Computed properties of Y4Ge2SeS (R3m)

This crystal was built from Y2CS (R3m) by making a 2 + 2 superlattice of S and Se (0001) planes (on the ordered crystal's own axes), then replacing C by Ge.

How was it computed?
We optimised the atoms and lattice with plane-wave r2SCAN in VASP, keeping the symmetry. For comparison we relaxed it with PBEsol (VASP) and the machine-learned potential SevenNet-0.

Computing times, on virtual CPUs of a shared Intel Xeon server
Method | k-points | One run
r2SCAN (VASP) | 8×8×8 | 18 min on 16 CPUs
PBEsol (VASP) | 8×8×8 | 15 min on 16 CPUs
SevenNet-0 | n/a | under 1 s on 1 CPU
One run is the wall time to compute the 16-atom cell from scratch, at fixed geometry with those k-points, plus any analysis of its bands, orbitals and charges, which differs between methods.

The formation energy's elemental references include the S8 molecule. The density of states is a broadened average over interpolated bands, and can be 20% or more from the value at the Fermi level itself.

Where are the atoms?
data_Y4Ge2SeS
_symmetry_space_group_name_H-M 'R3m'
_symmetry_Int_Tables_number 160
_cell_length_a 4.047
_cell_length_b 4.047
_cell_length_c 84.296
_cell_angle_alpha 90
_cell_angle_beta 90
_cell_angle_gamma 120
loop_
_atom_site_label
_atom_site_fract_x
_atom_site_fract_y
_atom_site_fract_z
Ge1 0 0 0.3991
Ge2 0 0 0.1502
Ge3 0 0 0.8991
Ge4 0 0 0.648
Se1 0 0 0.691
Se2 0 0 0.4421
S1 0 0 0.1922
S2 0 0 0.9412
Y1 0 0 0.0008
Y2 0 0 0.7519
Y3 0 0 0.503
Y4 0 0 0.2519
Y5 0 0 0.0467
Y6 0 0 0.7978
Y7 0 0 0.5466
Y8 0 0 0.2955

What is known of its stability?
At 0 K, SevenNet-0 finds no imaginary vibration in a supercell of 64 atoms.

What does the calculation predict?
Property | r2SCAN | PBEsol | SevenNet-0
Formation energy (eV/atom) | −1.545 | −1.365 | −1.379
Volume per atom (Å³) | 24.91 | 23.82 | 24.33
Bulk modulus (GPa) | n/a | n/a | 69
Density of states within 0.4 eV of E_F (states/eV per atom) | 0.28 | 0.45 | n/a

It has no band gap in r2SCAN, and the states at the Fermi level are mainly Y d and Ge p.